Relaxed structures: TiO2

A uniaxial stress strained TiO2 along [11-20]. Positive strain is tensile. The atoms and the rest of the lattice relaxed, so that the only stress is the imposed one.

TiO2 (P3121), -0.5% uniaxial strain along [11-20], relaxed in r2SCAN:
{"group": "C2", "cell": {"a": 9.903, "b": 5.681, "c": 6.288, "beta": 90.02}, "sites": [["O", "4c", 0.1044, 0.3202, 0.1692], ["O", "4c", 0.108, 0.684, 0.8363], ["O", "4c", 0.2123, 0.9958, 0.4967], ["Ti", "2a", 0, 0.5022, 0], ["Ti", "4c", 0.2491, 0.2489, 0.3326]]}

TiO2 (P3121), -0.5% uniaxial strain along [11-20], relaxed in PBE:
{"group": "C2", "cell": {"a": 9.971, "b": 5.72, "c": 6.332, "beta": 90.01}, "sites": [["O", "4c", 0.1051, 0.3206, 0.1685], ["O", "4c", 0.1079, 0.6825, 0.8357], ["O", "4c", 0.2128, 0.997, 0.4977], ["Ti", "2a", 0, 0.5016, 0], ["Ti", "4c", 0.2493, 0.2492, 0.3326]]}

TiO2 (P3121), +0.5% uniaxial strain along [11-20], relaxed in r2SCAN:
{"group": "C2", "cell": {"a": 9.877, "b": 5.738, "c": 6.258, "beta": 90.02}, "sites": [["O", "4c", 0.1043, 0.6795, 0.8304], ["O", "4c", 0.108, 0.3173, 0.1642], ["O", "4c", 0.2125, 0.0031, 0.5023], ["Ti", "2a", 0, 0.4983, 0], ["Ti", "4c", 0.249, 0.7509, 0.6659]]}

TiO2 (P3121), +0.5% uniaxial strain along [11-20], relaxed in PBE:
{"group": "C2", "cell": {"a": 9.945, "b": 5.778, "c": 6.301, "beta": 90.01}, "sites": [["O", "4c", 0.1051, 0.679, 0.831], ["O", "4c", 0.1078, 0.3186, 0.1649], ["O", "4c", 0.213, 0.0024, 0.5018], ["Ti", "2a", 0, 0.4987, 0], ["Ti", "4c", 0.2493, 0.7507, 0.6659]]}

TiO2 (P3121), +1% uniaxial strain along [11-20], relaxed in r2SCAN:
{"group": "C2", "cell": {"a": 9.863, "b": 5.767, "c": 6.243, "beta": 90.03}, "sites": [["O", "4c", 0.1044, 0.6794, 0.8303], ["O", "4c", 0.1078, 0.318, 0.1646], ["O", "4c", 0.2125, 0.0025, 0.5018], ["Ti", "2a", 0, 0.4986, 0], ["Ti", "4c", 0.2491, 0.7507, 0.6652]]}

TiO2 (P3121), +1% uniaxial strain along [11-20], relaxed in PBE:
{"group": "C2", "cell": {"a": 9.931, "b": 5.806, "c": 6.286, "beta": 90.02}, "sites": [["O", "4c", 0.1051, 0.6787, 0.8308], ["O", "4c", 0.1078, 0.3191, 0.1652], ["O", "4c", 0.2131, 0.0022, 0.5016], ["Ti", "2a", 0, 0.4988, 0], ["Ti", "4c", 0.2493, 0.7506, 0.6652]]}

TiO2 (P3121), +1% uniaxial strain along [11-20], other dimensions held, relaxed in r2SCAN:
{"group": "C2", "cell": {"a": 9.89, "b": 5.767, "c": 6.272, "beta": 90.0}, "sites": [["O", "4c", 0.1059, 0.3208, 0.168], ["O", "4c", 0.1071, 0.6803, 0.8339], ["O", "4c", 0.2133, 0.9989, 0.4992], ["Ti", "2a", 0, 0.5006, 0], ["Ti", "4c", 0.2497, 0.2497, 0.3345]]}

TiO2 (P3121), +1% uniaxial strain along [11-20], other dimensions held, relaxed in PBE:
{"group": "C2", "cell": {"a": 9.958, "b": 5.806, "c": 6.316, "beta": 90.0}, "sites": [["O", "4c", 0.1061, 0.3218, 0.1681], ["O", "4c", 0.1076, 0.6795, 0.834], ["O", "4c", 0.2138, 0.9987, 0.4991], ["Ti", "2a", 0, 0.5007, 0], ["Ti", "4c", 0.2496, 0.2496, 0.3345]]}
